Relaxed structures: Li3Al2

Biaxial strain was applied to Li3Al2 in the (0001) plane. Positive strain is tensile. Indices refer to the conventional cell of the ordered crystal (R-3m). On the cubic axes of the simpler crystal in which Li and Al aren't told apart, (0001) is of the type {111}. The atoms and the rest of the lattice relaxed, so that the only stress is the imposed one.

Li3Al2 (R-3m), relaxed in PBEsol (GPAW):
{"group": "R-3m", "cell": {"a": 4.441, "c": 14.104}, "sites": [["Al", "6c", 0, 0, 0.1976], ["Li", "3a", 0, 0, 0], ["Li", "6c", 0, 0, 0.403]]}

Li3Al2 (R-3m), +1% biaxial strain in the (0001) plane, relaxed in PBEsol (GPAW) (doubtful):
{"group": "R-3m", "cell": {"a": 4.486, "c": 14.095}, "sites": [["Al", "6c", 0, 0, 0.1975], ["Li", "3a", 0, 0, 0], ["Li", "6c", 0, 0, 0.4029]]}

Li3Al2 (R-3m), +2% biaxial strain in the (0001) plane, relaxed in PBEsol (GPAW):
{"group": "R-3m", "cell": {"a": 4.53, "c": 14.088}, "sites": [["Al", "6c", 0, 0, 0.1975], ["Li", "3a", 0, 0, 0], ["Li", "6c", 0, 0, 0.4027]]}

Li3Al2 (R-3m), +3% biaxial strain in the (0001) plane, relaxed in PBEsol (GPAW):
{"group": "R-3m", "cell": {"a": 4.575, "c": 14.086}, "sites": [["Al", "6c", 0, 0, 0.1975], ["Li", "3a", 0, 0, 0], ["Li", "6c", 0, 0, 0.4026]]}

Li3Al2 (R-3m), +3% biaxial strain in the (0001) plane, other dimensions held, relaxed in PBEsol (GPAW) (doubtful):
{"group": "R-3m", "cell": {"a": 4.575, "c": 14.104}, "sites": [["Al", "6c", 0, 0, 0.1974], ["Li", "3a", 0, 0, 0], ["Li", "6c", 0, 0, 0.4026]]}
